Computed properties of ZrGeSn2S4Se4 (P3m1)

ZrGeSn2S4Se4 was derived from HfSnS2Se2 (P3m1; itself made from SnS2 by substitution) by making a 1 + 1 superlattice of Hf and Zr (0001) planes (on the ordered crystal's own axes), then replacing Hf by Ge.

Method
Structure relaxed by rev-vdW-DF2 in the program VASP. Also run on that structure: LAK (VASP).

Computing times, on virtual CPUs of a shared server
Method | k-points | One run
rev-vdW-DF2 (VASP) | 9×9×1 | 1.7 min on 8 CPUs
LAK (VASP) | 9×9×1 | 17 min on 2 CPUs
One run is the wall time to compute the 12-atom cell from scratch, at fixed geometry with those k-points, plus any analysis of its bands, orbitals and charges, which differs between methods.

The formation energy's elemental references include the S8 molecule.

Properties
Band gap (eV): rev-vdW-DF2 gives 0.00, LAK gives 0.25
Formation energy (eV/atom): rev-vdW-DF2 gives −0.634
Volume per atom (Å³): rev-vdW-DF2 gives 23.71

It has no band gap in rev-vdW-DF2.

Structure
data_ZrGeSn2S4Se4
_symmetry_space_group_name_H-M 'P3m1'
_symmetry_Int_Tables_number 156
_cell_length_a 3.703
_cell_length_b 3.703
_cell_length_c 23.962
_cell_angle_alpha 90
_cell_angle_beta 90
_cell_angle_gamma 120
loop_
_atom_site_label
_atom_site_fract_x
_atom_site_fract_y
_atom_site_fract_z
S1 0.6667 0.3333 0.3764
S2 0.6667 0.3333 0.8816
S3 0 0 0.4965
S4 0 0 0.9933
Se1 0.3333 0.6667 0.1143
Se2 0.3333 0.6667 0.6238
Se3 0 0 0.2523
Se4 0 0 0.7621
Sn1 0.6667 0.3333 0.1831
Sn2 0.6667 0.3333 0.693
Zr1 0.3333 0.6667 0.4364
Ge1 0.3333 0.6667 0.9373

Zr has 6 S at 2.58 Å; Sn has 6 Se at 2.70 Å; Ge has 6 S at 2.52 Å.